Crystal record: Hg3Pb2S2Te3 (Cm)

This crystal was modelled from Cd5S2Te3 (Imm2; itself made from CdTe by substitution) by replacing 60% of the Cd by Zn in an ordered pattern, then replacing Zn by Hg, then replacing Cd by Pb.

How was it computed?
r2SCAN: meta-GGA DFT (VASP), gave the structure
HSE06: hybrid DFT (VASP), at the r2SCAN geometry

Computing times, on virtual CPUs of a shared Intel Xeon server
Method | k-points | One run
r2SCAN (VASP) | 6×5×6 | not given
r2SCAN (GPAW) | 6×5×6 | 20 min on 8 CPUs
B3PW91 (VASP) | 3×3×3 | not given
HSE06 (VASP) | 4×3×4 | not given
One run is the wall time to compute the 10-atom cell from scratch, at fixed geometry with those k-points, plus any analysis of its bands, orbitals and charges, which differs between methods. Semilocal runs correct the energies, forces and stresses of HSE06 (VASP) for a coarse k-mesh, and a single run's time leaves them out.

The cell's proportions changed by 31% as it relaxed. Spin-orbit coupling is left out of the properties listed below, though the crystal holds Hg, Pb and Te. The formation energy's elemental references include the S8 molecule. The HSE06 k-mesh is coarse, which can put its gap about 0.1 eV off.

Where are the atoms?
data_Hg3Pb2S2Te3
_symmetry_space_group_name_H-M 'Cm'
_symmetry_Int_Tables_number 8
_cell_length_a 22.326
_cell_length_b 4.421
_cell_length_c 6.808
_cell_angle_alpha 90
_cell_angle_beta 93.97
_cell_angle_gamma 90
loop_
_atom_site_label
_atom_site_fract_x
_atom_site_fract_y
_atom_site_fract_z
S1 0.8007 0 0.0525
S2 0.1849 0 0.4104
Hg1 0.0937 0 0.1384
Pb1 0.9061 0 0.8765
Pb2 0.7347 0 0.6382
Hg2 0.537 0 0.5683
Hg3 0.2764 0 0.2109
Te1 0.618 0 0.8899
Te2 0.3561 0 0.6112
Te3 0.9923 0 0.3535

What is known of its stability?
At 0 K, the machine-learned potential MACE-MPA-0 finds no imaginary vibration in a supercell of 80 atoms.

What does the calculation predict?
Method | Band gap (eV) | Formation energy (eV/atom) | Volume per atom (Å³) | Harmonic-mean electron mass (m_e)
r2SCAN | 0.88 | −0.256 | 33.52 | 0.402
HSE06 | 1.31 | n/a | n/a | n/a

In r2SCAN the valence edge is mainly Te p. PBEsol in the program VASP disagrees on the harmonic-mean electron mass, giving 0.211 m_e. The hybrid B3PW91 in the program VASP disagrees on the band gap, giving 1.69 eV. mBJ in the program VASP has no result, as it failed a test of convergence.